Relaxed structures from a DFT study of Ga on Sr's site in SrTiO3 (Pm-3m)

They can include metastable forms and reference structures, such as a clean host or a free molecule. Learned potentials proposed many of the starting structures, and made any amorphous part.

A periodic cell (GaO36Sr11Ti12, charge +1), relaxed in r2SCAN:
60
Lattice="3.9067 7.8133 3.9067 3.9067 3.9067 -7.8133 -3.9067 7.8133 -3.9067" pbc="T T T"
O 0.026 9.672 -9.612
O 2.023 11.7 -9.626
Sr 0.005 11.69 -7.863
O 1.75 13.779 -7.856
O 2.088 9.648 -7.81
O 3.93 5.697 -6.333
O 3.921 13.643 -6.055
O 0.033 9.758 -6.02
O 1.954 11.721 -5.989
Ti 1.951 9.804 -5.911
Ti 1.887 13.679 -5.887
Ti 1.881 5.936 -5.781
Ti -1.931 9.74 -5.816
Ti 5.86 9.749 -5.783
O 3.939 9.835 -5.759
O 0.046 5.8 -5.721
O 2.035 7.797 -5.713
O 0.003 13.66 -5.729
O 1.95 15.609 -5.715
O 6.031 11.702 -5.401
O 2.141 5.674 -3.957
O 1.807 2.118 -3.901
O -2.015 5.934 -3.91
Sr -0.008 7.801 -3.89
Sr 3.892 7.842 -3.87
O 5.924 9.457 -3.901
O -1.612 9.688 -3.914
O 1.845 9.88 -3.899
Sr 0.002 11.725 -3.916
Sr 3.836 11.723 -3.9
Ga 7.081 12.46 -3.916
O 2.08 13.552 -3.913
O 5.683 13.839 -3.917
Sr 3.882 15.633 -3.924
O 6.05 11.701 -2.395
O 0.035 5.866 -2.068
O 1.984 7.805 -2.107
O 3.945 9.819 -2.066
O 0.017 13.594 -2.09
O 2.053 15.608 -2.114
Ti -2.007 5.928 -2.027
Ti 5.87 9.748 -1.988
Ti -1.945 9.756 -2.027
Ti 1.956 9.765 -1.997
Ti 1.929 5.853 -1.895
Ti 1.882 13.695 -1.945
O 1.924 3.896 -1.811
O 0.023 9.771 -1.766
O 1.976 11.697 -1.817
O 0.038 1.773 -1.517
Sr -0.002 3.963 -0.017
O 1.865 6.049 0.026
Sr -0.023 7.803 -0.038
Sr 3.935 7.786 0.036
O 2.162 9.568 0.047
Sr -0.006 11.741 -0.042
Sr 3.885 11.746 -0.007
O 1.904 3.884 1.807
O 2.044 11.681 1.8
Ti 1.867 9.842 1.865

A periodic cell (GaO36Sr11Ti12, charge -1), relaxed in r2SCAN:
60
Lattice="3.9067 7.8133 3.9067 3.9067 3.9067 -7.8133 -3.9067 7.8133 -3.9067" pbc="T T T"
O -0.003 9.852 -9.656
Ga 3.926 4.005 -7.751
Sr -0.002 7.819 -7.814
O 2.045 9.785 -7.826
Sr 0.001 11.73 -7.828
Sr 3.91 11.727 -7.807
O 1.865 13.638 -7.816
Sr 3.913 15.662 -7.804
O 0.004 9.642 -5.962
O 3.902 13.55 -5.953
O 3.904 5.732 -5.929
Ti 1.957 5.863 -5.865
O 2.083 7.804 -5.906
Ti -1.955 9.757 -5.861
Ti 1.961 9.771 -5.863
Ti 1.961 13.686 -5.858
O 2.079 15.624 -5.892
O 0.005 5.99 -5.791
O 5.709 7.803 -5.838
O 3.897 9.886 -5.79
O 1.819 11.715 -5.848
Ti 5.873 13.693 -5.842
O 5.719 15.612 -5.837
O 2.036 5.908 -3.912
Sr -0.014 7.82 -3.91
Sr 3.912 7.82 -3.909
O 1.86 9.717 -3.919
O -1.836 9.823 -3.917
O 5.882 9.751 -3.914
Sr 0.018 11.724 -3.924
Sr 3.928 11.73 -3.903
O 2.039 13.691 -3.92
O 5.742 13.655 -3.916
O -0.002 13.509 -2.063
O 2.102 3.904 -2.017
O 0.004 5.702 -2.034
Ti -1.955 5.895 -1.962
O -1.777 7.802 -1.961
O 3.898 9.621 -2.032
Ti -1.948 9.796 -1.961
Ti 5.875 9.787 -1.962
O 2.098 11.714 -2.021
O 1.872 15.621 -1.978
O 0.004 2.113 -1.917
Ti 1.951 5.856 -1.948
O 3.904 5.999 -1.869
O 1.797 7.809 -1.916
Ti 1.963 9.773 -1.943
O -0.002 9.919 -1.867
O 5.695 11.713 -1.895
Ti 1.951 13.685 -1.937
Sr 0.006 3.914 0.007
O 1.869 5.793 -0.008
Sr 3.914 7.823 0.016
O 5.769 9.73 -0.01
O 2.033 9.815 -0.012
Sr 3.908 11.72 -0.003
O 1.93 13.58 -0.013
O 2.018 7.806 1.839
Ti 1.981 5.902 1.969

A periodic cell (GaO36Sr11Ti12, atomic moments summing to 0.8 μB), relaxed in r2SCAN:
60
Lattice="3.9067 7.8133 3.9067 3.9067 3.9067 -7.8133 -3.9067 7.8133 -3.9067" pbc="T T T"
O -0.02 9.777 -9.61
Sr 0.021 11.737 -7.876
Sr 0.031 7.81 -7.839
O 2.057 9.839 -7.828
O 1.757 13.593 -7.85
Sr 3.919 15.666 -7.775
O 3.889 5.65 -6.204
O 2.067 7.786 -5.956
O -0.018 9.627 -5.993
O 3.87 13.59 -6.025
O 2.011 15.612 -5.957
Ti 1.962 5.844 -5.891
Ti -1.872 9.814 -5.949
Ti 2.007 9.773 -5.856
O 5.694 7.785 -5.821
O 3.884 9.85 -5.782
O 1.83 11.718 -5.79
Ti 1.946 13.699 -5.82
Ti 5.835 13.678 -5.811
O 5.789 15.583 -5.767
O -0.027 5.977 -5.731
O -2.151 7.799 -5.641
Ga -3.454 8.462 -4.046
Sr -0.004 3.922 -3.897
O 2.126 5.924 -3.946
Sr 0.036 7.818 -3.902
Sr 3.919 7.843 -3.885
O 1.831 9.681 -3.922
O -1.85 9.766 -3.916
O 5.883 9.774 -3.915
Sr 0.021 11.713 -3.907
Sr 3.918 11.703 -3.903
O 5.589 13.595 -3.915
O 2.052 13.787 -3.9
O 2.033 3.877 -2.057
O 0.007 5.75 -2.074
O 3.884 9.652 -2.058
O 2.053 11.711 -2.068
O -0.023 13.493 -2.085
Ti -1.954 5.908 -1.977
O -1.835 7.787 -2.041
Ti 5.91 9.809 -2.013
Ti 1.962 5.893 -1.944
O 1.827 7.809 -1.892
Ti -1.896 9.822 -1.902
Ti 2.007 9.785 -1.926
Ti 1.957 13.682 -1.893
O 3.889 5.947 -1.835
O -0.017 9.888 -1.823
O 5.687 11.688 -1.822
O -0.018 1.948 -1.662
Sr 0.008 3.98 -0.001
O 1.851 5.764 -0.024
Sr 0.004 7.81 0.005
Sr 3.908 7.809 0.035
O 5.702 9.631 0.019
O 2.096 9.846 0.005
O 1.893 13.471 0.008
O 1.959 7.787 1.797
Ti 2.023 5.918 1.981

A periodic cell (GaO36Sr11Ti12, charge +1), relaxed in r2SCAN:
60
Lattice="3.9067 7.8133 3.9067 3.9067 3.9067 -7.8133 -3.9067 7.8133 -3.9067" pbc="T T T"
Ti 1.888 13.603 -9.805
O 2.008 11.736 -9.625
O 1.77 9.668 -7.864
O -1.759 9.961 -7.867
Sr 0.013 11.748 -7.856
O 2.047 6.172 -7.829
O 2.054 13.787 -7.8
Sr 3.888 15.543 -7.831
O 3.931 17.728 -6.33
O 3.923 9.783 -6.054
Ti 1.973 5.87 -5.964
O 1.97 11.721 -5.964
Ti 1.884 9.745 -5.907
Ti 5.769 9.667 -5.948
Ti 1.929 13.63 -5.866
Ti -2.002 9.737 -5.803
O 0.024 9.8 -5.756
Ti 5.857 13.672 -5.835
O 3.938 5.966 -5.737
O 1.943 7.828 -5.73
O 3.935 13.625 -5.732
O 2.02 15.647 -5.696
O 6.03 11.733 -5.415
O 1.873 5.682 -3.945
O -1.611 5.963 -3.916
Sr 0.018 7.842 -3.924
Sr 3.862 7.793 -3.919
O 5.668 9.588 -3.91
O -1.998 9.687 -3.914
O 2.073 9.869 -3.901
Ga 7.065 10.969 -3.917
Sr 0.005 11.677 -3.94
Sr 3.824 11.71 -3.914
O 1.777 13.558 -3.859
Sr 3.912 15.591 -3.9
O 6.059 11.732 -2.408
O 3.935 5.875 -2.072
O 1.992 7.806 -2.095
O -1.85 11.741 -2.098
O 3.954 13.599 -2.115
O 2.061 15.654 -2.131
Ti 1.948 5.839 -2.022
Ti -1.952 5.873 -2.041
O 0.019 9.744 -2.034
Ti 1.898 9.757 -1.963
Ti 5.777 9.686 -1.867
Ti 1.968 13.7 -1.904
O 1.998 3.931 -1.812
O 0.037 5.857 -1.792
O 3.935 9.83 -1.793
O 1.907 11.725 -1.806
O 0.03 13.852 -1.503
Sr 0.002 3.891 -0.056
O 2.148 6.034 0.047
Sr -0.039 7.813 -0.04
O 1.861 9.557 0.045
Sr 3.877 11.733 0.011
Sr 3.908 7.808 0.069
O 3.949 9.851 1.787
O 1.918 11.747 1.788

A periodic cell (GaO36Sr11Ti12, atomic moments summing to 0.7 μB), relaxed in r2SCAN:
60
Lattice="3.9067 7.8133 3.9067 3.9067 3.9067 -7.8133 -3.9067 7.8133 -3.9067" pbc="T T T"
O 1.56 11.706 -9.932
Ti 1.925 9.738 -9.792
O 1.934 9.81 -7.878
O 1.833 13.634 -7.88
Sr -0.037 11.723 -7.762
Sr 3.898 11.726 -7.815
Ga 3.867 4.269 -7.138
O 3.857 5.984 -6.068
O 2.262 3.896 -6.012
O -1.792 7.794 -5.958
O 3.855 13.84 -5.975
Ti 1.845 5.924 -5.852
O 1.744 7.803 -5.924
O 3.855 9.599 -5.887
Ti 1.94 9.801 -5.866
O -0.037 9.917 -5.938
O 2.07 11.714 -5.893
O 5.629 11.712 -5.947
O -0.046 13.506 -5.85
O 1.72 15.615 -5.906
O 3.866 17.306 -5.879
Ti -1.992 9.76 -5.843
Ti 5.865 9.825 -5.827
Ti 1.954 13.687 -5.847
O 1.967 5.843 -3.974
O 1.878 9.734 -3.955
O 5.79 9.68 -3.967
O -1.916 9.792 -3.966
O 1.979 13.667 -3.961
O 5.736 13.689 -3.971
Sr -0.069 7.843 -3.926
Sr 3.874 7.819 -3.933
Sr -0.017 11.739 -3.936
Sr 3.907 11.734 -3.924
Sr 3.878 15.628 -3.933
O -0.041 13.755 -2.095
O -1.814 3.906 -1.974
O 1.754 3.911 -2.014
O -0.063 6.078 -2.031
O 2.104 7.811 -1.999
O -0.064 9.547 -1.95
Ti 5.883 9.738 -1.972
Ti 1.976 9.796 -1.961
O 3.886 9.974 -2.024
O -1.845 11.699 -1.999
O 1.735 11.696 -2.039
O 3.887 13.451 -1.964
Ti 1.943 5.88 -1.937
Ti -1.922 9.834 -1.943
Ti 1.874 13.714 -1.925
O 1.944 9.777 -0.055
O 5.81 9.794 -0.078
O 1.941 13.58 -0.063
Sr -0.005 3.938 -0.026
O 1.856 5.846 -0.049
Sr 3.891 7.827 0.012
Sr 0.013 11.739 -0.027
Sr 3.87 11.712 0.012
O 3.872 9.657 1.886
Ti 1.97 9.745 1.968

A periodic cell (GaO36Sr11Ti12, charge -1), relaxed in r2SCAN:
60
Lattice="3.9067 7.8133 3.9067 3.9067 3.9067 -7.8133 -3.9067 7.8133 -3.9067" pbc="T T T"
Ti 1.922 9.778 -9.753
Ti 1.925 13.666 -9.758
O -0.025 9.802 -9.74
O 2.04 11.721 -9.59
O 1.943 6 -7.771
Sr 3.893 7.795 -7.789
O 1.889 9.655 -7.776
Sr -0.027 11.714 -7.81
Sr 3.898 11.716 -7.781
O 1.994 13.786 -7.769
Sr 3.884 15.639 -7.791
Ti 1.946 5.84 -5.859
O -0.023 5.937 -5.882
O 5.76 7.811 -5.913
O 3.881 9.836 -5.874
O 1.855 11.723 -5.933
O 5.757 15.627 -5.924
O -0.016 9.699 -5.784
Ti -1.991 9.753 -5.831
Ti 1.93 9.75 -5.844
Ti 5.851 9.772 -5.827
O 5.867 11.725 -5.772
O 3.885 13.604 -5.771
Ti 1.93 13.666 -5.841
Ti 5.84 13.672 -5.832
O 3.881 5.835 -5.722
O 1.992 7.819 -5.703
O 1.997 15.63 -5.71
O 1.98 2.055 -3.868
Sr -0.021 3.908 -3.886
O 1.865 5.772 -3.862
O -1.876 5.918 -3.87
Sr -0.043 7.806 -3.897
Sr 3.884 7.804 -3.881
O 5.757 9.648 -3.867
O -1.968 9.711 -3.865
O 1.983 9.88 -3.865
Sr -0.023 11.713 -3.884
Sr 3.901 11.717 -3.879
Ga 7.776 11.676 -3.913
O 1.885 13.565 -3.874
Sr 3.882 15.623 -3.881
O 1.897 15.63 -2.051
O -0.014 2.07 -1.989
O 3.883 5.944 -1.97
O 1.841 7.817 -2.007
O 5.725 11.723 -1.966
Ti 1.922 5.85 -1.935
O 3.878 9.679 -1.855
Ti 1.932 9.764 -1.931
Ti 5.846 9.764 -1.93
O -0.018 9.855 -1.948
O -0.02 13.57 -1.896
Ti 1.934 13.671 -1.923
O 2.021 3.91 -1.823
O -0.022 5.773 -1.849
O 2.016 11.723 -1.82
O 1.984 5.952 0.038
Sr 3.886 7.806 0.041
O 1.883 9.681 0.042

A periodic cell (GaO78Sr25Ti26, charge +1), relaxed in r2SCAN:
130
Lattice="11.72 3.9067 0 0 11.72 -3.9067 3.9067 0 11.72" pbc="T T T"
O 11.726 13.826 -2.412
O 1.863 7.832 -2.02
Ti 9.735 9.684 -1.953
Ti 1.951 9.762 -2.031
O 7.806 9.794 -2.043
O 5.859 11.706 -2.02
O 5.908 7.799 -1.881
Ti 5.83 9.742 -1.935
O 11.697 9.72 -1.875
Ti 9.666 13.562 -1.86
O 3.903 9.725 -1.775
O 2.024 11.726 -1.817
O 9.816 11.725 -1.767
O 7.829 13.71 -1.774
O 1.918 1.927 0.006
O 5.99 1.999 0
Sr 3.876 3.901 0.006
Sr 7.721 3.884 0.002
O 5.784 5.784 0.002
O 2.011 5.948 0.009
O 9.791 6.194 -0.003
Sr 3.896 7.776 -0.011
Sr 7.76 7.794 0.011
Sr 11.746 7.796 0.005
O 9.654 9.599 0.004
O 1.716 9.664 -0.018
O 5.964 9.814 0.017
Sr 11.719 11.632 0.036
Sr 3.902 11.711 0.01
Sr 7.753 11.654 0.044
O 9.973 13.86 -0.042
O 9.917 3.914 1.492
O 3.873 9.714 1.784
O 1.957 11.7 1.828
O 9.772 11.714 1.795
O 7.814 13.631 1.797
Ti 1.89 1.899 1.922
O 3.914 1.954 1.858
O 1.986 3.909 1.874
Ti 5.848 5.833 1.95
O 7.826 5.774 1.891
Ti 9.768 5.86 1.877
O 5.89 7.795 1.912
Ti 1.921 9.741 1.883
O 11.702 9.73 1.873
Ti 5.781 1.935 1.979
O 5.834 3.89 2.023
Ti 1.94 5.809 1.965
O 3.9 5.877 2.029
Ti 9.736 9.727 1.964
Ti 5.815 9.75 1.98
O 5.819 11.702 2.034
Ti 9.753 13.654 1.985
O 11.728 5.939 2.066
O 1.913 7.813 2.087
O 9.717 7.804 2.136
O 7.781 9.783 2.094
O 11.711 13.675 2.131
O 5.736 1.868 3.911
O 2.034 2.059 3.932
Sr 3.886 3.878 3.904
Sr 11.746 3.936 3.852
O 9.697 5.64 3.873
O 5.912 5.91 3.909
Sr 3.895 7.746 3.86
Sr 7.782 7.788 3.905
Sr 11.707 7.789 3.906
O 13.582 9.632 3.926
O 5.615 9.695 3.943
O 9.862 9.887 3.901
Sr 3.927 11.749 3.943
Sr 7.786 11.704 3.908
Sr 11.674 11.664 3.876
O 9.626 13.552 3.894
Sr 7.749 3.905 3.953
O 13.871 13.854 3.953
O 9.778 7.792 5.727
O 7.801 9.73 5.688
O 13.718 11.728 5.691
O 11.731 13.718 5.684
O 5.876 3.898 5.796
O 3.885 5.808 5.796
Ti 9.75 5.827 5.813
O 11.708 5.826 5.8
Ti 9.731 9.744 5.847
O 5.93 11.726 5.756
Ti 13.572 13.567 5.763
Ti 5.852 1.944 5.889
Ti 13.67 5.806 5.862
Ti 5.831 5.859 5.858
O 7.793 5.895 5.909
O 5.764 7.827 5.92
Ti 13.644 9.691 5.878
Ti 5.85 9.78 5.91
O 9.765 11.71 5.948
Ti 9.687 13.653 5.875
O 3.896 1.965 5.976
O 9.712 3.888 5.979
O 13.636 7.792 6.042
O 11.71 9.774 5.952
O 3.909 9.919 6.327
O 5.974 2.02 7.81
Sr 3.917 3.892 7.818
Sr 7.779 3.906 7.828
Sr 11.657 3.912 7.765
O 5.785 5.801 7.814
O 9.82 5.931 7.807
Sr 3.892 7.728 7.816
Sr 7.807 7.77 7.802
Sr 11.674 7.776 7.809
O 9.632 9.668 7.809
O 6.182 9.789 7.816
O 13.726 9.932 7.816
Sr 7.797 11.731 7.822
Sr 11.646 11.652 7.817
O 13.46 13.457 7.819
Ga 14.852 14.852 7.816
O 13.592 5.622 7.865
O 13.624 7.805 9.569
O 3.918 2.034 9.653
O 9.733 3.895 9.681
Ti 9.753 5.84 9.746
O 7.804 5.909 9.701
Ti 5.795 1.903 9.815
O 5.898 3.919 9.836
Ti 5.842 5.832 9.773
O 11.73 5.774 9.838
Ti 13.671 5.836 9.809
O 7.824 1.955 9.881
O 13.821 3.911 10.232

A periodic cell (GaO78Sr25Ti26, charge -1), relaxed in r2SCAN:
130
Lattice="11.72 3.9067 0 0 11.72 -3.9067 3.9067 0 11.72" pbc="T T T"
O 3.907 9.644 -2.01
Ti 1.944 9.776 -1.958
Ti 9.765 9.768 -1.956
O 2.094 11.713 -1.952
O 9.862 11.706 -1.971
O 7.807 13.548 -2
Ti 9.776 13.685 -1.968
O 1.857 7.8 -1.923
Ti 5.85 9.766 -1.949
O 7.809 9.861 -1.897
O 5.739 11.712 -1.937
O 11.718 13.721 -1.863
Ga 0.019 0.033 0.031
O 2.035 2.006 -0.01
Sr 3.913 3.901 -0.005
Sr 7.832 3.905 -0.005
O 1.881 5.814 -0.007
O 5.925 5.876 -0.009
O 9.665 5.872 -0.005
Sr 3.907 7.815 -0.002
Sr 7.809 7.813 -0.008
Sr 11.721 7.796 -0.002
O 5.798 9.734 -0.006
O 2.016 9.778 -0.004
O 9.83 9.773 -0.005
Sr 3.909 11.715 0.003
Sr 7.814 11.723 -0.005
Sr 11.721 11.71 -0.005
O 9.705 13.638 -0.005
O 5.975 3.899 1.917
O 3.905 5.729 1.879
Ti 9.777 5.848 1.942
O 11.717 5.78 1.935
Ti 1.956 5.853 1.949
Ti 5.867 5.862 1.949
O 2.082 7.802 1.916
O 9.876 7.812 1.93
O 7.809 9.634 1.888
O 5.997 11.712 1.923
O 11.716 13.526 1.889
Ti 9.766 13.67 1.941
Ti 1.953 1.944 1.95
Ti 5.861 1.953 1.954
O 3.907 2.068 1.997
O 1.837 3.903 1.978
O 9.617 3.9 2.005
O 7.806 5.977 2.013
O 5.729 7.805 1.964
Ti 1.952 9.768 1.955
Ti 5.862 9.771 1.965
Ti 9.766 9.76 1.952
O 3.904 9.899 2.011
O 11.717 9.886 2.011
O 9.63 11.713 1.969
O 1.915 1.922 3.902
O 5.9 1.967 3.9
Sr 3.903 3.904 3.9
Sr 7.804 3.901 3.906
Sr 11.724 3.903 3.891
O 5.79 5.823 3.898
O 2.018 5.876 3.899
O 9.806 5.878 3.905
Sr 3.906 7.806 3.896
Sr 7.813 7.815 3.905
Sr 11.718 7.808 3.9
O 9.709 9.736 3.902
O 5.919 9.767 3.897
Sr 3.907 11.727 3.931
Sr 7.809 11.72 3.909
Sr 11.719 11.723 3.907
O 13.614 13.627 3.898
O 9.811 13.689 3.898
O 3.904 1.8 5.815
O 9.901 3.896 5.823
O 7.809 5.717 5.797
O 5.985 7.797 5.818
O 13.802 7.804 5.828
O 3.906 9.611 5.768
O 11.72 9.637 5.794
O 5.808 11.707 5.828
O 9.868 11.707 5.828
Ti 5.857 1.961 5.869
O 7.81 2.084 5.902
O 5.719 3.897 5.873
O 13.53 3.895 5.876
Ti 5.855 5.872 5.858
Ti 9.764 5.855 5.851
Ti 13.672 5.867 5.864
O 3.904 5.98 5.924
O 11.717 5.983 5.902
O 9.645 7.8 5.885
Ti 5.841 9.785 5.88
Ti 9.755 9.765 5.861
Ti 13.665 9.78 5.857
O 7.819 9.857 5.903
O 13.553 11.709 5.866
Ti 9.767 13.669 5.855
Ti 13.684 13.691 5.871
O 11.711 13.758 5.898
O 5.816 1.929 7.802
Sr 3.903 3.913 7.809
Sr 7.81 3.905 7.814
Sr 11.718 3.903 7.809
O 9.701 5.819 7.807
O 5.923 5.879 7.808
O 13.712 5.883 7.803
Sr 3.903 7.835 7.819
Sr 7.814 7.808 7.814
Sr 11.718 7.815 7.816
O 5.856 9.682 7.808
O 13.605 9.74 7.807
O 9.819 9.786 7.807
Sr 7.797 11.723 7.813
Sr 11.712 11.717 7.811
O 9.713 13.637 7.805
O 13.67 13.635 7.809
O 7.813 1.848 9.705
O 5.966 3.897 9.724
O 13.718 3.898 9.689
O 3.904 5.747 9.694
O 11.712 5.758 9.694
O 9.862 7.806 9.731
Ti 5.853 1.952 9.781
O 3.902 2.081 9.77
O 9.667 3.898 9.789
Ti 5.861 5.861 9.766
Ti 9.774 5.858 9.762
Ti 13.685 5.857 9.778
O 7.811 5.95 9.829
O 13.565 7.808 9.773

A periodic cell (GaO78Sr25Ti26, atomic moments summing to 0.7 μB), relaxed in r2SCAN:
130
Lattice="11.72 3.9067 0 0 11.72 -3.9067 3.9067 0 11.72" pbc="T T T"
O 1.593 11.701 -2.101
O 5.68 7.819 -1.96
O 7.791 9.61 -1.955
Ti 9.76 9.737 -1.961
O 11.705 9.923 -1.999
O 3.874 9.982 -1.977
O 6.037 11.726 -1.985
O 11.701 13.41 -1.954
Ti 9.789 13.615 -1.957
O 7.809 13.893 -1.984
O 2.119 7.809 -1.921
Ti 1.942 9.718 -1.942
Ti 5.852 9.778 -1.947
O 9.565 11.712 -1.923
O 2.053 2.02 -0.032
Sr 3.914 3.909 -0.03
Sr 7.833 3.902 -0.013
O 1.903 5.808 -0.011
O 5.91 5.845 -0.014
O 9.618 5.928 -0.033
Sr 3.908 7.816 0.001
Sr 7.784 7.832 -0.022
Sr 11.712 7.817 -0.027
O 9.783 9.714 -0.012
O 1.952 9.815 -0.033
O 5.825 9.764 -0.021
Sr 3.919 11.71 0.046
Sr 7.794 11.712 0.008
Sr 11.716 11.702 -0.005
O 9.732 13.726 -0.032
Ga 11.708 4.206 0.723
O 11.701 5.968 1.743
O 10.094 3.888 1.8
O 5.639 3.888 1.93
Ti 1.928 5.891 1.949
O 3.897 6.004 1.893
O 1.795 7.796 1.902
O 6.021 7.784 1.937
O 3.894 9.599 1.944
O 7.81 9.89 1.913
O 5.717 11.7 1.934
O 9.897 11.706 1.89
O 11.706 13.785 1.913
O 3.87 1.716 1.991
Ti 2.015 2.012 1.988
Ti 5.895 1.957 1.966
O 2.102 3.885 1.979
O 7.816 5.61 1.999
Ti 5.818 5.846 1.957
Ti 9.684 5.918 1.985
O 9.599 7.787 1.993
O 11.711 9.59 1.963
Ti 1.946 9.785 1.985
Ti 5.849 9.763 1.983
Ti 9.752 9.799 1.955
O 2.068 11.705 1.955
O 7.803 13.527 1.951
Ti 9.754 13.686 1.963
O 1.854 1.89 3.866
O 5.879 1.947 3.885
Sr 3.91 3.92 3.941
O 5.804 5.825 3.883
O 9.837 5.784 3.868
O 1.975 5.855 3.881
Sr 3.891 7.825 3.917
Sr 7.762 7.843 3.939
Sr 11.708 7.828 3.921
O 5.869 9.756 3.88
O 9.743 9.789 3.884
Sr 7.793 11.726 3.92
Sr 11.715 11.741 3.923
O 9.779 13.634 3.88
O 13.633 13.65 3.879
Sr 7.782 3.893 3.957
Sr 11.713 3.897 3.984
Sr 3.898 11.722 3.962
O 3.887 2.059 5.785
O 7.807 5.949 5.781
O 5.753 7.791 5.801
O 9.861 7.794 5.801
O 13.55 7.795 5.817
O 7.805 9.647 5.839
O 3.89 9.792 5.77
O 11.706 9.849 5.819
O 5.991 11.709 5.811
O 13.757 11.699 5.813
Ti 5.843 1.95 5.891
O 5.964 3.89 5.86
O 9.634 3.891 5.875
O 3.898 5.735 5.877
O 11.703 5.727 5.895
Ti 5.845 5.879 5.859
Ti 9.752 5.866 5.878
Ti 13.664 5.873 5.903
Ti 5.806 9.801 5.922
Ti 9.729 9.774 5.86
Ti 13.652 9.789 5.853
O 9.646 11.71 5.863
O 11.699 13.556 5.852
Ti 9.757 13.676 5.867
Ti 13.685 13.704 5.911
O 5.809 1.931 7.787
Sr 3.899 3.899 7.812
Sr 7.792 3.896 7.828
Sr 11.706 3.9 7.828
O 5.891 5.889 7.796
O 9.695 5.875 7.789
O 13.698 5.858 7.788
Sr 3.9 7.815 7.787
Sr 7.804 7.807 7.801
Sr 11.72 7.818 7.805
O 5.895 9.65 7.788
O 9.756 9.738 7.795
O 13.635 9.782 7.794
Sr 7.779 11.721 7.81
Sr 11.706 11.702 7.79
O 13.609 13.56 7.788
O 3.891 1.901 9.748
O 7.805 2.065 9.691
O 5.726 3.913 9.706
O 9.873 3.906 9.734
O 13.506 3.902 9.708
O 11.693 5.995 9.673
O 13.784 7.821 9.716
Ti 5.834 1.924 9.82
O 7.802 5.719 9.793
Ti 5.868 5.832 9.764
Ti 13.697 5.834 9.821
Ti 9.78 5.869 9.77
O 9.716 1.956 11.706

A periodic cell (GaO36Sr11Ti12, charge +1), relaxed in r2SCAN:
60
Lattice="3.9067 7.8133 3.9067 3.9067 3.9067 -7.8133 -3.9067 7.8133 -3.9067" pbc="T T T"
Ti 1.871 9.811 -9.824
Ti 1.84 13.652 -9.742
O 1.931 11.682 -9.541
Ga 3.405 4.554 -7.831
O 2.193 6.057 -7.801
Sr 3.878 7.902 -7.803
O 1.863 9.584 -7.757
Sr -0.033 11.723 -7.826
Sr 3.827 11.69 -7.836
O 2.088 13.813 -7.836
O 1.904 11.701 -6.015
Ti -2.045 9.753 -5.937
Ti 1.877 9.785 -5.868
O 3.953 9.852 -5.904
O 3.934 17.414 -5.863
Ti 1.912 5.925 -5.766
Ti 5.864 9.734 -5.835
O 3.948 13.567 -5.76
Ti 1.919 13.658 -5.848
O 1.954 15.604 -5.687
O 3.891 5.961 -5.578
O 1.902 7.795 -5.648
O -0.052 9.756 -5.643
O 6.206 11.723 -5.388
O 2.058 2.158 -3.911
O 1.837 5.573 -3.895
O -1.855 5.935 -3.909
Sr -0.122 7.805 -3.91
Sr 3.864 7.832 -3.862
O -2.659 9.255 -3.903
O 5.809 9.446 -3.917
O 2.077 9.906 -3.903
Sr 0.015 11.747 -3.915
Sr 3.905 11.705 -3.907
O 1.918 13.491 -3.925
Sr 3.915 15.586 -3.934
O 6.245 11.722 -2.421
O -0.064 9.725 -2.197
O 2.023 15.587 -2.186
O 1.965 7.784 -2.142
O 3.909 5.843 -2.032
Ti 5.881 9.734 -2.027
Ti 1.879 9.765 -2.026
O 3.958 13.544 -2.048
O 0.03 13.559 -1.966
Ti 1.884 13.699 -1.956
O -0.007 5.853 -1.855
Ti 1.897 5.851 -1.916
O 3.979 9.846 -1.883
O 1.927 11.658 -1.802
O 1.936 3.857 -1.666
O 2.006 6.091 0.029
Sr 3.883 7.822 -0.021
O 1.8 9.528 -0.019
Sr -0.001 11.734 -0.04
Sr 3.828 11.725 -0.023
O 1.95 3.873 1.7
O 3.89 9.794 1.677
O 1.959 11.672 1.785
Ti 1.917 9.824 1.851

A periodic cell (GaO36Sr11Ti12, charge +1), relaxed in r2SCAN:
60
Lattice="3.9067 7.8133 3.9067 3.9067 3.9067 -7.8133 -3.9067 7.8133 -3.9067" pbc="T T T"
Ti 1.922 9.801 -9.78
Ti 1.928 13.624 -9.774
O 2.045 7.769 -9.575
O 1.991 15.657 -9.454
O 0.06 9.724 -9.434
Sr 3.892 7.735 -7.795
Sr 0.068 7.807 -7.795
Sr 0.017 11.719 -7.78
Sr 3.9 11.71 -7.794
Sr 3.918 15.641 -7.79
O 2.132 9.839 -7.689
O 1.86 13.533 -7.727
O 3.959 13.637 -5.954
O 2.009 15.665 -6.005
Ti 2.003 5.826 -5.878
O 3.938 5.886 -5.868
O 2.023 7.806 -5.858
O -0.029 9.652 -5.898
Ti 5.808 9.672 -5.905
Ti 1.946 13.679 -5.875
Ti 5.842 13.708 -5.873
Ti 1.969 9.742 -5.834
Ti -1.94 9.765 -5.82
O -0.002 5.948 -5.65
O 1.952 11.707 -5.652
O 0.019 13.647 -5.674
O 3.96 9.787 -5.563
O 1.931 3.926 -5.546
O -2.182 7.761 -5.414
Sr 0.013 3.958 -3.887
Sr -0.032 7.813 -3.865
Sr 3.871 7.767 -3.871
Sr 0.048 11.745 -3.872
Sr 3.938 11.727 -3.896
O 2.074 5.948 -3.804
O 1.821 9.657 -3.816
O -1.732 9.967 -3.779
O 6.421 10.279 -3.849
O 5.68 13.583 -3.805
O 2.125 13.865 -3.832
O 4.021 9.768 -2.144
O 0.022 13.728 -2.058
O 1.879 3.835 -1.992
O 0.027 5.872 -1.986
Ti 1.914 5.859 -1.96
Ti 5.93 9.849 -1.956
O 2.001 11.742 -2.02
Ti 2.032 13.642 -1.954
O -1.865 7.812 -1.939
Ti 1.94 9.757 -1.942
O 1.99 7.805 -1.755
O 0.07 9.788 -1.708
O -0.021 1.691 -1.504
Sr 3.943 7.821 -0.136
O 1.816 5.668 0.082
O 5.717 9.593 0.115
O 2.219 9.888 0.069
O 1.867 13.472 0.109
O 2.062 7.793 1.853
Ga 3.723 7.591 2.962
